Computed properties of SrIn2Se4 (I422)

SrIn2Se4 was built from CaAl2Se4 (I422) by replacing Al by In, then replacing Ca by Sr.

Method
Structure relaxed by r2SCAN in our DFT code. Also run on that structure: G0W0@r2SCAN (VASP). Relaxed separately: PBEsol (our DFT code).

Computing times, on virtual CPUs of a shared AMD EPYC server
Method | k-points | One run
r2SCAN (our DFT code) | 5×5×5 | 63 s on 1 CPU
PBEsol (our DFT code) | 5×5×5 | 30 s on 1 CPU
r2SCAN+D3(BJ) (our DFT code) | 5×5×5 | 32 s on 1 CPU
HSE06 (our DFT code) | 3×3×3 | 65 s on 1 CPU
HSE12s (our DFT code) | 3×3×3 | 66 s on 1 CPU
HSE06 (VASP) | 3×3×3 | not given
G0W0@r2SCAN (VASP) | 3×3×3 | not given
evGW0@r2SCAN (VASP) | 3×3×3 | not given
One run is the wall time to compute the 7-atom cell from scratch, at fixed geometry with those k-points, plus any analysis of its bands, orbitals and charges, which differs between methods.

The G0W0@r2SCAN gap is rough, as its basis and k-mesh aren't fully converged.

Structure
The crystal is tetragonal (I422). Its primitive cell in JSON:
{"lattice_angstrom": [[-3.933, 3.933, 3.3562], [3.933, -3.933, 3.3562], [3.933, 3.933, -3.3562]], "species": ["In", "In", "Sr", "Se", "Se", "Se", "Se"], "fractional": [[0.5, 0.0, 0.5], [0.0, 0.5, 0.5], [0.0, 0.0, 0.0], [0.9295, 0.4295, 0.859], [0.4295, 0.5705, 0.5], [0.5705, 0.0705, 0.141], [0.0705, 0.9295, 0.5]]}

Properties
Band gap (eV): r2SCAN gives 2.24, G0W0@r2SCAN gives 3.02, PBEsol gives 1.64
Formation energy (eV/atom): r2SCAN gives −1.172, PBEsol gives −0.947
Volume per atom (Å³): r2SCAN gives 29.67, PBEsol gives 28.27
Mean static permittivity: r2SCAN gives 12.7, PBEsol gives 13.8
Bulk modulus (GPa): PBEsol gives 31
Harmonic-mean electron mass (m_e): r2SCAN gives 0.232, PBEsol gives 0.198

In r2SCAN the gap is indirect; the valence edge is mainly Se p. The self-consistent evGW0@r2SCAN in the program VASP gives a band gap of 3.12 eV. The cohesive energies that follow leave out zero-point motion and spin-orbit coupling. Auxiliary-field quantum Monte Carlo (AFQMC, in our DFT code with VASP) gives a cohesive energy of 3.62 ± 0.11 eV/atom at the r2SCAN geometry, while PBEsol gives 3.70, r2SCAN gives 3.56, Hartree-Fock gives 2.23 and the RPA on Hartree-Fock's orbitals gives 3.29.

Stability
At 0 K, r2SCAN finds no imaginary vibration at the zone centre.